Relaxed structures: Sr2OsRhO6

In Sr2OsRhO6, a fraction x of the Sr atoms was replaced by Ba. Every composition used one cell of 10 atoms with 2 of these sites, and the atoms and the lattice relaxed.

Sr2OsRhO6 (R-3), spin-polarized, relaxed in OFR2 (VASP):
{"group": "R-3", "cell": {"a": 5.651, "c": 13.256}, "sites": [["O", "18f", 0.0069, 0.4359, 0.2497], ["Os", "3b", 0, 0, 0.5], ["Rh", "3a", 0, 0, 0], ["Sr", "6c", 0, 0, 0.2491]]}

Sr2OsRhO6 (R-3), spin-polarized, relaxed in LAK (VASP):
{"group": "R-3", "cell": {"a": 5.726, "c": 13.494}, "sites": [["O", "18f", 0.0106, 0.4382, 0.249], ["Os", "3b", 0, 0, 0.5], ["Rh", "3a", 0, 0, 0], ["Sr", "6c", 0, 0, 0.2495]]}

BaSrOsRhO6 (R3), spin-polarized, relaxed in PBEsol (VASP):
{"group": "R3", "cell": {"a": 5.666, "c": 13.541}, "sites": [["Ba", "3a", 0, 0, 0.2491], ["O", "9b", 0.0074, 0.459, 0.2493], ["O", "9b", 0.1092, 0.7679, 0.0841], ["Os", "3a", 0, 0, 0.4999], ["Rh", "3a", 0, 0, 0.0007], ["Sr", "3a", 0, 0, 0.7503]]}

BaSrOsRhO6 (R3), spin-polarized, relaxed in OFR2 (VASP):
{"group": "R3", "cell": {"a": 5.678, "c": 13.572}, "sites": [["Ba", "3a", 0, 0, 0.2492], ["O", "9b", 0.0066, 0.4592, 0.2492], ["O", "9b", 0.1089, 0.7686, 0.0841], ["Os", "3a", 0, 0, 0.4998], ["Rh", "3a", 0, 0, 0.0006], ["Sr", "3a", 0, 0, 0.7504]]}

BaSrOsRhO6 (R3), spin-polarized, relaxed in LAK (VASP):
{"group": "R3", "cell": {"a": 5.765, "c": 13.837}, "sites": [["Ba", "3a", 0, 0, 0.2494], ["O", "9b", 0.01, 0.4632, 0.2482], ["O", "9b", 0.1115, 0.7677, 0.0849], ["Os", "3a", 0, 0, 0.5], ["Rh", "3a", 0, 0, 0.0009], ["Sr", "3a", 0, 0, 0.7502]]}

Ba2OsRhO6 (R-3), spin-polarized, relaxed in PBEsol (VASP):
{"group": "R-3", "cell": {"a": 5.698, "c": 13.774}, "sites": [["Ba", "6c", 0, 0, 0.2496], ["O", "18f", 0.0077, 0.467, 0.2487], ["Os", "3b", 0, 0, 0.5], ["Rh", "3a", 0, 0, 0]]}

Ba2OsRhO6 (R-3), spin-polarized, relaxed in OFR2 (VASP):
{"group": "R-3", "cell": {"a": 5.709, "c": 13.809}, "sites": [["Ba", "6c", 0, 0, 0.2497], ["O", "18f", 0.0065, 0.4675, 0.2488], ["Os", "3b", 0, 0, 0.5], ["Rh", "3a", 0, 0, 0]]}
